Tetragonal Ca2TiSnO6 from first principles

This crystal was modelled from SrTiO3 (I4/mcm) by replacing Sr by Ca, then replacing 50% of the Ti by Sn in an ordered pattern.

We optimised the atoms and lattice with plane-wave PBE in GPAW, keeping the symmetry. We then ran PBEsol+U (VASP; U = 3 eV on Ti d) and local-orbital LDA+U (SIESTA; U = 3 eV on Ti 3d) on the result.

Computing times, on virtual CPUs of a shared server
Method | k-points | One run
PBE (GPAW) | 6×6×6 | 5 min on 6 CPUs
PBEsol+U (VASP) | 6×6×6 | not given
LDA+U (SIESTA) | 6×6×6 | not given
One run is the wall time to compute the 10-atom cell from scratch, at fixed geometry with those k-points, plus any analysis of its bands, orbitals and charges, which differs between methods.

A machine-learned potential finds that this structure, once disturbed, distorts and gains at least 41 meV per atom.

data_Ca2TiSnO6
_symmetry_space_group_name_H-M 'I4/m'
_symmetry_Int_Tables_number 87
_cell_length_a 5.523
_cell_length_b 5.523
_cell_length_c 8
_cell_angle_alpha 90
_cell_angle_beta 90
_cell_angle_gamma 90
loop_
_atom_site_label
_atom_site_fract_x
_atom_site_fract_y
_atom_site_fract_z
O1 0.1898 0.322 0
O2 0 0 0.2558
Sn1 0 0 0
Ti1 0 0 0.5
Ca1 0 0.5 0.25

Ca has 8 O at 2.46 to 2.76 Å; Ti has 6 O at 1.95 to 1.97 Å; Sn has 6 O at 2.05 to 2.06 Å.

Property | Method and value
Band gap (eV) | PBE gives 3.01, PBEsol+U gives 3.13, LDA+U gives 2.96
Formation energy (eV/atom) | PBE gives −2.631
Volume per atom (Å³) | PBE gives 12.20
Harmonic-mean electron mass (m_e) | PBE gives 0.711, PBEsol+U gives 0.629, LDA+U gives 0.588

In PBE the gap is direct; the valence edge is mainly O p; the conduction edge is mainly Ti d.

At 0 K, the machine-learned potential SevenNet-l3i5+D3(BJ) finds it unstable, with imaginary vibration at the zone centre (down to 152i cm⁻¹).